Relaxed structures: HfZrNi2Sn2

Films of HfZrNi2Sn2 with (11-20) faces were cut to different thicknesses. Each has the bulk's composition, and bare surfaces. Indices refer to the conventional cell of the ordered crystal (R3m). On the cubic axes of the simpler crystal in which Zr and Hf aren't told apart, (11-20) is of the type {110}. The in-plane lattice was held at the bulk's, and all atoms relaxed.

The (11-20) surface of HfZrNi2Sn2 (R3m), 4.3 Å film, relaxed in PBE (VASP):
12
Lattice="7.5113 -0.0001 0 -2.5031 7.0811 0 0 0 15.1667" pbc="T T F"
Sn 1.231 1.778 6.296
Sn 3.721 5.343 6.306
Ni 3.772 2.637 6.561
Ni -1.225 6.184 6.581
Zr -1.236 3.533 6.751
Hf 1.252 7.079 6.796
Hf 2.504 3.538 8.371
Zr -2.488 7.073 8.416
Ni 0.026 2.644 8.586
Ni 2.52 6.178 8.606
Sn 4.973 1.802 8.861
Sn -0.021 5.319 8.871

The (11-20) surface of HfZrNi2Sn2 (R3m), 6.5 Å film, relaxed in PBE (VASP):
18
Lattice="7.5113 -0.0001 0 -2.5031 7.0811 0 0 0 17.3335" pbc="T T F"
Sn 3.72 5.324 6.34
Sn 1.238 1.791 6.356
Hf 3.731 0.018 6.588
Ni 3.771 2.634 6.626
Zr 6.236 3.557 6.552
Ni -1.223 6.187 6.612
Sn 5.063 1.738 8.667
Ni -0.03 2.69 8.667
Hf 2.546 3.506 8.667
Sn 0.048 5.27 8.667
Ni 2.449 6.222 8.667
Zr -2.454 7.051 8.667
Hf 3.731 0.018 10.746
Ni 3.771 2.634 10.708
Ni -1.223 6.187 10.722
Zr 6.236 3.557 10.782
Sn 1.238 1.791 10.978
Sn 3.72 5.324 10.993

The (11-20) surface of HfZrNi2Sn2 (R3m), 8.7 Å film, relaxed in PBE (VASP):
24
Lattice="7.5113 -0.0001 0 -2.5031 7.0811 0 0 0 19.5002" pbc="T T F"
Sn 1.222 1.804 6.308
Sn 3.683 5.348 6.292
Ni 3.777 2.636 6.636
Zr 6.256 3.547 6.615
Ni -1.221 6.181 6.627
Hf 3.742 0.007 6.661
Hf 2.526 3.529 8.59
Zr -2.482 7.06 8.589
Sn 5.034 1.756 8.722
Ni 0 2.667 8.65
Sn 0.025 5.288 8.73
Ni 2.478 6.203 8.671
Sn 1.277 1.748 10.77
Ni 3.73 2.662 10.83
Sn 3.782 5.296 10.779
Ni -1.252 6.208 10.85
Zr -1.23 3.519 10.912
Hf 1.274 7.069 10.911
Hf 2.491 3.548 12.839
Zr 7.507 0.007 12.885
Ni 0.031 2.641 12.873
Ni 2.526 6.177 12.865
Sn 4.935 1.808 13.208
Sn -0.029 5.344 13.192
